Crystal record: Pb6PAs3 (R-3m)

Pb6PAs3 was derived from Cd6PAs3 (R-3m; itself made from Cd3As2 by substitution) by replacing Cd by Mg, then replacing Mg by Pb.

Our DFT code relaxed the cell in PBEsol, with our DFT code's soft PAW datasets, plane waves to 420 eV, Gaussian smearing of 0.1 eV. A copy was also relaxed with the machine-learned potential PET-MAD-S 1.6.

Computing times, on virtual CPUs of a shared Intel Xeon (Granite Rapids) server
Method | k-points | One run
PBEsol (our DFT code) | 5×5×5 | 23 s on 1 CPU
LAK (VASP) | 5×5×5 | not given
HSE06 (our DFT code) | 3×3×3 | 2.6 min on 2 CPUs
PET-MAD-S 1.6 | n/a | under 1 s on 1 CPU
One run is the wall time to compute the 10-atom cell from scratch, at fixed geometry with those k-points, plus any analysis of its bands, orbitals and charges, which differs between methods.

The density of states is a broadened average over interpolated bands, and can be 20% or more from the value at the Fermi level itself. The formation energy's elemental references include orthorhombic P.

The crystal is trigonal (R-3m). Its primitive cell in JSON:
{"lattice_angstrom": [[4.7997, 2.7711, 4.0335], [-4.7997, 2.7711, 4.0335], [0.0, -5.5423, 4.0335]], "species": ["P", "As", "As", "As", "Pb", "Pb", "Pb", "Pb", "Pb", "Pb"], "fractional": [[0.5, 0.5, 0.5], [0.0, 0.0, 0.5], [0.0, 0.5, 0.0], [0.5, 0.0, 0.0], [0.7492, 0.7492, 0.2608], [0.2608, 0.7492, 0.7492], [0.2508, 0.2508, 0.7392], [0.7392, 0.2508, 0.2508], [0.2508, 0.7392, 0.2508], [0.7492, 0.2608, 0.7492]]}

Formation energy (eV/atom): PBEsol gives 0.191, PET-MAD-S 1.6 gives 0.192
Volume per atom (Å³): PBEsol gives 32.19, PET-MAD-S 1.6 gives 33.25
Bulk modulus (GPa): PBEsol gives 44, PET-MAD-S 1.6 gives 39
Density of states at E_F (states/eV per atom): PBEsol gives 0.15

It has no band gap in PBEsol, and the states at the Fermi level are mainly As p and Pb p. With 6×6×6 k-points in place of 5×5×5, PBEsol gives a density of states at E_F of 0.28 states/eV per atom.

At 0 K, PBEsol finds no imaginary vibration at the zone centre, though PET-MAD-S 1.6 finds it unstable, with imaginary vibration at the zone centre (down to 70i cm⁻¹). In PBEsol it is unstable against its elements.